Relaxed structures: Mo2V2SeTe7

One point defect at a time was put into Mo2V2SeTe7: Mo vacancy (site 1 of 2); Te vacancy (site 6 of 7). The perfect cell has 36 atoms. Its lattice was held, and the atoms relaxed.

Mo2V2SeTe7 (P3m1), spin-polarized, relaxed in rVV10:
{"group": "P3m1", "cell": {"a": 3.592, "c": 27.812}, "sites": [["Mo", "1b", "1/3", "2/3", 0.374], ["Mo", "1c", "2/3", "1/3", 0.1185], ["Se", "1c", "2/3", "1/3", 0.9366], ["Te", "1b", "1/3", "2/3", 0.0529], ["Te", "1b", "1/3", "2/3", 0.1842], ["Te", "1b", "1/3", "2/3", 0.5643], ["Te", "1b", "1/3", "2/3", 0.6919], ["Te", "1c", "2/3", "1/3", 0.3083], ["Te", "1c", "2/3", "1/3", 0.4397], ["Te", "1c", "2/3", "1/3", 0.8178], ["V", "1b", "1/3", "2/3", 0.8836], ["V", "1c", "2/3", "1/3", 0.6281]]}

A neutral Mo vacancy (site 1 of 2) in Mo2V2SeTe7 (P3m1), 36-atom cell, spin-polarized, relaxed in r2SCAN+rVV10:
{"group": "P31m", "cell": {"a": 6.14, "c": 27.747}, "sites": [["Mo", "2b", "1/3", "2/3", 0.1176], ["Mo", "3c", 0, 0.3339, 0.3729], ["Se", "1a", 0, 0, 0.9372], ["Se", "2b", "1/3", "2/3", 0.9378], ["Te", "1a", 0, 0, 0.3085], ["Te", "1a", 0, 0, 0.4375], ["Te", "1a", 0, 0, 0.82], ["Te", "2b", "1/3", "2/3", 0.3081], ["Te", "2b", "1/3", "2/3", 0.4376], ["Te", "2b", "1/3", "2/3", 0.8201], ["Te", "3c", 0, 0.3217, 0.0551], ["Te", "3c", 0, 0.3228, 0.1808], ["Te", "3c", 0, 0.3333, 0.5652], ["Te", "3c", 0, 0.3333, 0.6914], ["V", "1a", 0, 0, 0.6283], ["V", "2b", "1/3", "2/3", 0.6283], ["V", "3c", 0, 0.3336, 0.885]]}

A neutral Mo vacancy (site 1 of 2) in Mo2V2SeTe7 (P3m1), 36-atom cell, spin-polarized, relaxed in rVV10:
{"group": "P31m", "cell": {"a": 6.221, "c": 27.812}, "sites": [["Mo", "2b", "1/3", "2/3", 0.1179], ["Mo", "3c", 0, 0.3341, 0.3738], ["Se", "1a", 0, 0, 0.9366], ["Se", "2b", "1/3", "2/3", 0.9372], ["Te", "1a", 0, 0, 0.3084], ["Te", "1a", 0, 0, 0.4394], ["Te", "1a", 0, 0, 0.8181], ["Te", "2b", "1/3", "2/3", 0.308], ["Te", "2b", "1/3", "2/3", 0.4396], ["Te", "2b", "1/3", "2/3", 0.8182], ["Te", "3c", 0, 0.3237, 0.053], ["Te", "3c", 0, 0.3238, 0.1831], ["Te", "3c", 0, 0.3333, 0.5646], ["Te", "3c", 0, 0.3334, 0.6922], ["V", "1a", 0, 0, 0.6284], ["V", "2b", "1/3", "2/3", 0.6284], ["V", "3c", 0, 0.3338, 0.884]]}

A neutral Te vacancy (site 6 of 7) in Mo2V2SeTe7 (P3m1), 36-atom cell, spin-polarized, relaxed in r2SCAN+rVV10:
{"group": "P31m", "cell": {"a": 6.14, "c": 27.747}, "sites": [["Mo", "1a", 0, 0, 0.3733], ["Mo", "2b", "1/3", "2/3", 0.3738], ["Mo", "3c", 0, 0.6667, 0.1205], ["Se", "3c", 0, 0.6663, 0.9397], ["Te", "1a", 0, 0, 0.056], ["Te", "1a", 0, 0, 0.1851], ["Te", "1a", 0, 0, 0.6299], ["Te", "2b", "1/3", "2/3", 0.056], ["Te", "2b", "1/3", "2/3", 0.1851], ["Te", "2b", "1/3", "2/3", 0.5596], ["Te", "2b", "1/3", "2/3", 0.7004], ["Te", "3c", 0, 0.666, 0.3091], ["Te", "3c", 0, 0.6682, 0.4382], ["Te", "3c", 0, 0.6696, 0.8224], ["V", "1a", 0, 0, 0.8883], ["V", "2b", "1/3", "2/3", 0.8868], ["V", "3c", 0, 0.5694, 0.63]]}

A neutral Te vacancy (site 6 of 7) in Mo2V2SeTe7 (P3m1), 36-atom cell, spin-polarized, relaxed in rVV10:
{"group": "P31m", "cell": {"a": 6.221, "c": 27.812}, "sites": [["Mo", "1a", 0, 0, 0.374], ["Mo", "2b", "1/3", "2/3", 0.3747], ["Mo", "3c", 0, 0.6666, 0.1203], ["Se", "3c", 0, 0.6659, 0.9396], ["Te", "1a", 0, 0, 0.0548], ["Te", "1a", 0, 0, 0.186], ["Te", "1a", 0, 0, 0.63], ["Te", "2b", "1/3", "2/3", 0.0548], ["Te", "2b", "1/3", "2/3", 0.186], ["Te", "2b", "1/3", "2/3", 0.5593], ["Te", "2b", "1/3", "2/3", 0.7009], ["Te", "3c", 0, 0.6659, 0.3088], ["Te", "3c", 0, 0.6685, 0.4401], ["Te", "3c", 0, 0.6693, 0.8209], ["V", "1a", 0, 0, 0.8874], ["V", "2b", "1/3", "2/3", 0.8863], ["V", "3c", 0, 0.5702, 0.6301]]}
